Relaxed structures: CaPd3O4

One point defect at a time was put into CaPd3O4: O vacancy; Ca vacancy. The perfect cell has 32 atoms. Its lattice was held, and the atoms relaxed.

CaPd3O4 (Pm-3n), relaxed in r2SCAN (VASP):
{"group": "Pm-3n", "cell": {"a": 5.769}, "sites": [["Ca", "2a", 0, 0, 0], ["O", "8e", 0.25, 0.25, 0.25], ["Pd", "6c", 0, 0.5, 0.25]]}

A neutral O vacancy in CaPd3O4 (Pm-3n), 32-atom cell, relaxed in r2SCAN (VASP):
{"group": "R32", "cell": {"a": 8.159, "c": 19.985}, "sites": [["Ca", "6c", 0, 0, 0.1307], ["Ca", "6c", 0, 0, 0.3747], ["O", "3b", 0, 0, 0.5], ["O", "6c", 0, 0, 0.252], ["O", "9d", 0, 0.4997, 0], ["O", "9e", 0, 0.4989, 0.5], ["O", "18f", 0.0083, 0.5059, 0.7503], ["Pd", "9d", 0, 0.2259, 0], ["Pd", "9e", 0, 0.2509, 0.5], ["Pd", "18f", 0.0039, 0.7512, 0.7484]]}

A neutral O vacancy in CaPd3O4 (Pm-3n), 32-atom cell, relaxed in PBEsol (VASP):
{"group": "R32", "cell": {"a": 8.101, "c": 19.843}, "sites": [["Ca", "6c", 0, 0, 0.1253], ["Ca", "6c", 0, 0, 0.3697], ["O", "3a", 0, 0, 0], ["O", "6c", 0, 0, 0.2481], ["O", "9d", 0, 0.4993, 0], ["O", "9e", 0, 0.4986, 0.5], ["O", "18f", 0.0078, 0.5054, 0.2502], ["Pd", "9d", 0, 0.251, 0], ["Pd", "9e", 0, 0.2257, 0.5], ["Pd", "18f", 0.0033, 0.7509, 0.2485]]}

A neutral Ca vacancy in CaPd3O4 (Pm-3n), 32-atom cell, relaxed in r2SCAN (VASP):
{"group": "Fm-3", "cell": {"a": 11.538}, "sites": [["Ca", "4a", 0, 0, 0], ["Ca", "8c", 0.25, 0.25, 0.25], ["O", "32f", 0.124, 0.124, 0.124], ["O", "32f", 0.1304, 0.1304, 0.3696], ["Pd", "48h", 0, 0.2473, 0.3766]]}

A neutral Ca vacancy in CaPd3O4 (Pm-3n), 32-atom cell, relaxed in PBEsol (VASP):
{"group": "Fm-3", "cell": {"a": 11.456}, "sites": [["Ca", "4a", 0, 0, 0], ["Ca", "8c", 0.25, 0.25, 0.25], ["O", "32f", 0.1239, 0.1239, 0.1239], ["O", "32f", 0.1304, 0.1304, 0.3696], ["Pd", "48h", 0, 0.2473, 0.3766]]}
